Relaxed structures: TaWGe2Si2

Biaxial strain was applied to TaWGe2Si2 in the (010) plane. Positive strain is tensile. Indices refer to the conventional cell of the ordered crystal (C2/m). The atoms and the rest of the lattice relaxed, so that the only stress is the imposed one.

TaWGe2Si2 (C2/m), +1% biaxial strain in the (010) plane, relaxed in PBEsol (Quantum ESPRESSO):
{"group": "C2/m", "cell": {"a": 8.857, "b": 3.256, "c": 6.626, "beta": 111.97}, "sites": [["Ge", "4i", 0.1654, 0.5, 0.3318], ["Si", "4i", 0.1639, 0.5, 0.8322], ["Ta", "2a", 0, 0, 0], ["W", "2c", 0, 0, 0.5]]}

TaWGe2Si2 (C2/m), +2% biaxial strain in the (010) plane, relaxed in PBEsol (Quantum ESPRESSO):
{"group": "C2/m", "cell": {"a": 8.945, "b": 3.228, "c": 6.691, "beta": 111.97}, "sites": [["Ge", "4i", 0.1651, 0.5, 0.3319], ["Si", "4i", 0.1632, 0.5, 0.8314], ["Ta", "2a", 0, 0, 0], ["W", "2c", 0, 0, 0.5]]}

TaWGe2Si2 (C2/m), +3% biaxial strain in the (010) plane, relaxed in PBEsol (Quantum ESPRESSO):
{"group": "C2/m", "cell": {"a": 9.032, "b": 3.204, "c": 6.757, "beta": 111.97}, "sites": [["Ge", "4i", 0.1647, 0.5, 0.332], ["Si", "4i", 0.1625, 0.5, 0.8305], ["Ta", "2a", 0, 0, 0], ["W", "2c", 0, 0, 0.5]]}

TaWGe2Si2 (C2/m), +3% biaxial strain in the (010) plane, other dimensions held, relaxed in PBEsol (Quantum ESPRESSO):
{"group": "C2/m", "cell": {"a": 9.032, "b": 3.283, "c": 6.757, "beta": 111.97}, "sites": [["Ge", "4i", 0.1642, 0.5, 0.3317], ["Si", "4i", 0.1622, 0.5, 0.8306], ["Ta", "2a", 0, 0, 0], ["W", "2c", 0, 0, 0.5]]}
